Relaxed structures: VAl3

In VAl3, one Al atom in 27 (site 2 of 2) was replaced by Si or Ge. All runs used one cell of 36 atoms, in which the atoms and the lattice relaxed.

Si substituting for Al (site 2 of 2) in VAl3 (I4/mmm), 1 in 27, relaxed in PBE (GPAW):
{"group": "I-4m2", "cell": {"a": 11.305, "c": 8.285}, "sites": [["Al", "2b", 0, 0, 0.5], ["Al", "2d", 0, 0.5, 0.75], ["Al", "8g", 0.1668, 0.1668, 0], ["Al", "8h", 0.1655, 0.3345, 0.25], ["Al", "8h", 0.1671, 0.3329, 0.75], ["Al", "8i", 0, 0.1664, 0.2499], ["Al", "8i", 0, 0.1665, 0.7504], ["Al", "8i", 0, 0.332, 0.5019], ["Si", "2c", 0, 0.5, 0.25], ["V", "2a", 0, 0, 0], ["V", "8g", 0.1669, 0.1669, 0.5], ["V", "8i", 0, 0.3366, 0.0039]]}

Ge substituting for Al (site 2 of 2) in VAl3 (I4/mmm), 1 in 27, relaxed in PBE (GPAW):
{"group": "I-4m2", "cell": {"a": 11.324, "c": 8.303}, "sites": [["Al", "2b", 0, 0, 0.5], ["Al", "2d", 0, 0.5, 0.75], ["Al", "8g", 0.1666, 0.1666, 0], ["Al", "8h", 0.1667, 0.3333, 0.75], ["Al", "8h", 0.1672, 0.3328, 0.25], ["Al", "8i", 0, 0.1662, 0.7507], ["Al", "8i", 0, 0.1667, 0.2499], ["Al", "8i", 0, 0.3312, 0.5041], ["Ge", "2c", 0, 0.5, 0.25], ["V", "2a", 0, 0, 0], ["V", "8g", 0.167, 0.167, 0.5], ["V", "8i", 0, 0.3351, 0.0019]]}
